Relaxed structures: Sn6GeSi5

In Sn6GeSi5, every Si atom was replaced by C or Pb. Each began in the structure of Sn6GeSi5, and the atoms and the lattice relaxed within its symmetry.

Sn6GeC5 (P3m1), unstable to distortion according to a learned potential, relaxed in r2SCAN (VASP):
{"group": "P3m1", "cell": {"a": 3.351, "c": 22.723}, "sites": [["C", "1a", 0, 0, 0.6077], ["C", "1a", 0, 0, 0.6696], ["C", "1c", "2/3", "1/3", 0.7018], ["C", "1c", "2/3", "1/3", 0.7647], ["C", "1c", "2/3", "1/3", 0.9715], ["Ge", "1a", 0, 0, 0.1777], ["Sn", "1a", 0, 0, 0.3018], ["Sn", "1a", 0, 0, 0.8079], ["Sn", "1a", 0, 0, 0.9363], ["Sn", "1c", "2/3", "1/3", 0.0714], ["Sn", "1c", "2/3", "1/3", 0.4283], ["Sn", "1c", "2/3", "1/3", 0.5612]]}

Sn6GeC5 (P3m1), unstable to distortion according to a learned potential, relaxed in PBEsol (VASP):
{"group": "P3m1", "cell": {"a": 3.314, "c": 22.598}, "sites": [["C", "1a", 0, 0, 0.6072], ["C", "1a", 0, 0, 0.6697], ["C", "1c", "2/3", "1/3", 0.7008], ["C", "1c", "2/3", "1/3", 0.7643], ["C", "1c", "2/3", "1/3", 0.973], ["Ge", "1a", 0, 0, 0.1788], ["Sn", "1a", 0, 0, 0.3029], ["Sn", "1a", 0, 0, 0.8086], ["Sn", "1a", 0, 0, 0.9367], ["Sn", "1c", "2/3", "1/3", 0.0724], ["Sn", "1c", "2/3", "1/3", 0.4262], ["Sn", "1c", "2/3", "1/3", 0.5594]]}

Sn6GePb5 (P3m1), unstable to distortion according to a learned potential, relaxed in PBEsol (VASP):
{"group": "P3m1", "cell": {"a": 4.655, "c": 23.175}, "sites": [["Ge", "1a", 0, 0, 0.1881], ["Pb", "1a", 0, 0, 0.5109], ["Pb", "1a", 0, 0, 0.6395], ["Pb", "1c", "2/3", "1/3", 0.0308], ["Pb", "1c", "2/3", "1/3", 0.6907], ["Pb", "1c", "2/3", "1/3", 0.8192], ["Sn", "1a", 0, 0, 0.3038], ["Sn", "1a", 0, 0, 0.8639], ["Sn", "1a", 0, 0, 0.986], ["Sn", "1c", "2/3", "1/3", 0.157], ["Sn", "1c", "2/3", "1/3", 0.3439], ["Sn", "1c", "2/3", "1/3", 0.4663]]}
